Relaxed structures: Hg4Zn2Se3Te3

In Hg4Zn2Se3Te3, one Se atom in 6 (site 1 of 3) was replaced by S or As. All runs used one cell of 24 atoms, in which the atoms and the lattice relaxed.

Hg4Zn2Se3Te3 (Pm), relaxed in r2SCAN+D4:
{"group": "Pm", "cell": {"a": 7.581, "b": 4.358, "c": 10.757, "beta": 90.5}, "sites": [["Hg", "1a", 0.0003, 0, 0.0167], ["Hg", "1a", 0.3337, 0, 0.3245], ["Hg", "1a", 0.6615, 0, 0.6685], ["Hg", "1b", 0.1646, 0.5, 0.6422], ["Se", "1a", 0.3517, 0, 0.0766], ["Se", "1b", 0.1506, 0.5, 0.3971], ["Se", "1b", 0.817, 0.5, 0.0958], ["Te", "1a", 0.0044, 0, 0.7562], ["Te", "1a", 0.6833, 0, 0.409], ["Te", "1b", 0.4906, 0.5, 0.771], ["Zn", "1b", 0.5019, 0.5, 0.0186], ["Zn", "1b", 0.8403, 0.5, 0.3238]]}

S substituting for Se (site 1 of 3) in Hg4Zn2Se3Te3 (Pm), 1 in 6, relaxed in r2SCAN:
24
Lattice="0 -8.7338 0 -7.587 -4.3669 0.0407 0.0576 4.3669 -10.7572" pbc="T T T"
Hg 0.022 -4.4 -10.568
Hg 0.022 0.033 -10.568
Zn -3.613 -6.55 -10.492
Zn -3.733 -2.183 -10.519
Se -4.862 -4.369 -9.912
Se -4.862 0.002 -9.912
Se -1.33 -2.183 -9.716
S -1.335 2.183 -9.705
Zn -1.188 2.183 -7.365
Zn -1.165 -2.183 -7.255
Hg -5.043 -4.316 -7.245
Hg -5.043 -0.051 -7.245
Se -6.393 -6.55 -6.466
Te -2.374 -4.374 -6.378
Se -6.455 -2.183 -6.401
Te -2.374 0.007 -6.378
Hg -6.216 -6.55 -3.843
Hg -6.386 -2.183 -3.716
Hg -2.554 -4.337 -3.59
Hg -2.554 -0.03 -3.59
Te -7.549 -8.671 -2.572
Te -7.549 -4.43 -2.572
Te -3.789 -6.55 -2.444
Te -3.854 -2.183 -2.418

S substituting for Se (site 1 of 3) in Hg4Zn2Se3Te3 (Pm), 1 in 6, relaxed in PBEsol:
24
Lattice="0 -8.6685 0 -7.5231 -4.3343 0.0355 0.0502 4.3343 -10.6641" pbc="T T T"
Hg 0.009 -4.379 -10.471
Hg 0.009 0.044 -10.471
Zn -3.59 -6.501 -10.406
Zn -3.701 -2.167 -10.429
Se -4.834 -4.339 -9.837
Se -4.834 0.005 -9.837
Se -1.315 -2.167 -9.637
S -1.315 2.167 -9.626
Zn -1.173 2.167 -7.292
Hg -5.01 -4.296 -7.193
Zn -1.157 -2.167 -7.189
Hg -5.01 -0.038 -7.193
Se -6.336 -6.501 -6.401
Te -2.359 -4.343 -6.327
Se -6.385 -2.167 -6.347
Te -2.359 0.009 -6.327
Hg -6.228 -6.501 -3.794
Hg -6.287 -2.167 -3.695
Hg -2.538 -8.67 -3.563
Hg -2.538 -4.333 -3.563
Te -7.493 -8.633 -2.553
Te -7.493 -4.37 -2.553
Te -3.797 -6.501 -2.425
Te -3.795 -2.167 -2.407

S substituting for Se (site 1 of 3) in Hg4Zn2Se3Te3 (Pm), 1 in 6, relaxed in r2SCAN+D4:
24
Lattice="0 -8.6909 0 -7.5544 -4.3454 0.0421 0.0596 4.3454 -10.7145" pbc="T T T"
Zn -3.601 -6.518 -10.451
Hg 0.022 -4.378 -10.518
Zn -3.723 -2.173 -10.479
Hg 0.022 0.033 -10.518
Se -4.843 -4.348 -9.872
Se -4.843 0.003 -9.872
Se -1.329 -2.173 -9.679
S -1.331 2.173 -9.67
Zn -1.184 2.173 -7.338
Hg -5.013 -4.295 -7.213
Zn -1.163 -2.173 -7.228
Hg -5.013 -0.05 -7.213
Se -6.363 -6.518 -6.448
Se -6.428 -2.173 -6.382
Te -2.359 -4.353 -6.347
Te -2.359 0.007 -6.347
Hg -6.165 -6.518 -3.84
Hg -6.382 -2.173 -3.713
Hg -2.536 -4.303 -3.567
Hg -2.536 -0.043 -3.567
Te -7.508 -8.618 -2.556
Te -7.508 -4.419 -2.556
Te -3.759 -6.518 -2.433
Te -3.858 -2.173 -2.405

As substituting for Se (site 1 of 3) in Hg4Zn2Se3Te3 (Pm), 1 in 6, relaxed in r2SCAN:
24
Lattice="0 -8.7146 0 -7.5298 -4.3573 0.0497 0.0695 4.3573 -10.8762" pbc="T T T"
Zn -3.707 -6.536 -10.668
Zn -3.653 -2.179 -10.616
Hg -0.035 0.218 -10.559
Hg -0.035 4.14 -10.559
Se -4.851 -4.353 -10.051
Se -4.851 -0.004 -10.051
Se -1.283 -2.179 -9.855
As -1.44 2.179 -9.749
Hg -4.925 -4.395 -7.391
Zn -1.162 -2.179 -7.413
Hg -4.925 0.038 -7.391
Zn -1.158 2.179 -7.353
Se -6.311 -2.179 -6.584
Se -6.345 -6.536 -6.513
Te -2.322 -4.347 -6.37
Te -2.322 -0.011 -6.37
Hg -6.259 -2.179 -3.997
Hg -6.356 -6.536 -3.872
Hg -2.468 -8.708 -3.571
Hg -2.468 -4.363 -3.571
Te -7.4 -8.766 -2.546
Te -3.821 -6.536 -2.463
Te -7.4 -4.306 -2.546
Te -3.819 -2.179 -2.486

As substituting for Se (site 1 of 3) in Hg4Zn2Se3Te3 (Pm), 1 in 6, relaxed in PBEsol:
24
Lattice="0 -8.6444 0 -7.4707 -4.3222 0.0506 0.0709 4.3222 -10.7869" pbc="T T T"
Zn -3.671 -6.483 -10.562
Zn -3.63 -2.161 -10.525
Hg -0.033 0.186 -10.503
Hg -0.033 4.136 -10.503
Se -4.82 -4.318 -9.968
Se -4.82 -0.004 -9.968
Se -1.264 -2.161 -9.778
As -1.403 2.161 -9.679
Hg -4.909 -4.353 -7.328
Zn -1.148 -2.161 -7.342
Hg -4.909 0.031 -7.328
Zn -1.144 2.161 -7.291
Se -6.257 -2.161 -6.509
Se -6.287 -6.483 -6.443
Te -2.311 -4.313 -6.327
Te -2.311 -0.009 -6.327
Hg -6.192 -2.161 -3.936
Hg -6.276 -6.483 -3.82
Hg -2.454 -4.322 -3.56
Hg -2.454 0 -3.56
Te -7.348 -8.693 -2.523
Te -7.348 -4.273 -2.523
Te -3.784 -2.161 -2.452
Te -3.78 -6.483 -2.441

As substituting for Se (site 1 of 3) in Hg4Zn2Se3Te3 (Pm), 1 in 6, relaxed in r2SCAN+D4:
24
Lattice="0 -8.6785 0 -7.4909 -4.3392 0.0495 0.0692 4.3392 -10.8318" pbc="T T T"
Zn -3.699 -6.509 -10.629
Zn -3.638 -2.17 -10.576
Hg -0.036 0.217 -10.512
Hg -0.036 4.123 -10.512
Se -4.829 -4.334 -10.011
Se -4.829 -0.005 -10.011
Se -1.276 -2.17 -9.819
As -1.443 2.17 -9.711
Hg -4.891 -4.378 -7.359
Zn -1.157 -2.17 -7.386
Hg -4.891 0.039 -7.359
Zn -1.157 2.17 -7.324
Se -6.277 -2.17 -6.571
Se -6.31 -6.509 -6.492
Te -2.303 -4.327 -6.337
Te -2.303 -0.012 -6.337
Hg -6.226 -2.17 -3.995
Hg -6.332 -6.509 -3.864
Hg -2.451 -8.671 -3.547
Hg -2.451 -4.347 -3.547
Te -7.353 -8.733 -2.529
Te -3.808 -6.509 -2.451
Te -7.353 -4.285 -2.529
Te -3.803 -2.17 -2.475
